Trigonal Ge2RuNbO6 from first principles

Ge2RuNbO6 was modelled from Sn2BiNbO6 (R3; itself made from SnHfO3 by substitution) by replacing Sn by Ge, then replacing Bi by Ru.

Method
We optimised the atoms and lattice with plane-wave r2SCAN+rVV10 in our DFT code, keeping the symmetry. We then ran PBEsol (VASP) on the result. For comparison we relaxed it with rVV10 (our DFT code).

Computing times, on virtual CPUs of a shared Intel Xeon server
Method | k-points | One run
r2SCAN+rVV10 (our DFT code) | 7×7×7 | 1.9 min on 6 CPUs
rVV10 (our DFT code) | 7×7×7 | 3.1 min on 2 CPUs
PBEsol (VASP) | 7×7×7 | not given
r2SCAN (our DFT code) | 7×7×7 | 3.1 min on 2 CPUs
HSE06 (our DFT code) | 7×7×7 | 4.6 min on 12 CPUs
PBEsol+DMFT (w2dynamics) | 8×8×8 | not given
One run is the wall time to compute the 10-atom cell from scratch, at fixed geometry with those k-points, plus any analysis of its bands, orbitals and charges, which differs between methods. DMFT's k-points and times are for primitive cells, which can have fewer atoms, and one run covers its bands and all the iterations of its loop.

r2SCAN+rVV10 often misses the gap of magnetic compounds like this one. The density of states is a broadened average over interpolated bands, and can be 20% or more from the value at the Fermi level itself. Bulk Ge2RuNbO6 was computed with parallel spins. At its relaxed geometry under rVV10, the lower of two antiparallel starts ends within 15 meV per magnetic atom, so the true order is left open.

Structure
data_Ge2RuNbO6
_symmetry_space_group_name_H-M 'R3'
_symmetry_Int_Tables_number 146
_cell_length_a 4.892
_cell_length_b 4.892
_cell_length_c 19.95
_cell_angle_alpha 90
_cell_angle_beta 90
_cell_angle_gamma 120
loop_
_atom_site_label
_atom_site_fract_x
_atom_site_fract_y
_atom_site_fract_z
O1 0.3388 0.0087 0.2746
O2 0.323 0.3286 0.0587
Nb1 0 0 0.3331
Ge1 0 0 0.8899
Ge2 0 0 0.1102
Ru1 0 0 0.667

Stability
At 0 K, r2SCAN+rVV10 finds it unstable, with imaginary vibration at the zone centre (down to 249i cm⁻¹).

Properties
Formation energy (eV/atom): r2SCAN+rVV10 gives −1.743, rVV10 gives −1.739
Spin moment per atom (μB): r2SCAN+rVV10 gives 0.10, rVV10 gives 0.10, PBEsol gives 0.00
Volume per atom (Å³): r2SCAN+rVV10 gives 13.78, rVV10 gives 14.37
Density of states at E_F (states/eV per atom): r2SCAN+rVV10 gives 0.36, rVV10 gives 0.45, PBEsol gives 0.53

It has no band gap in r2SCAN+rVV10, and the states at the Fermi level are mainly Ru d and O p. VdW-DF2 in the program VASP disagrees on the volume per atom, giving 15.81 Å³. Dynamical mean-field theory (PBEsol+DMFT in w2dynamics; U = 4.8 eV and J = 0.62 eV on Ru d; a static U of 8 eV on O p) describes the paramagnet at 600 K. Such results depend on U and J, and some true Mott insulators stay metals. The paramagnet is a Fermi liquid. It has a mass enhancement of 1.2 and no large unscreened d moment.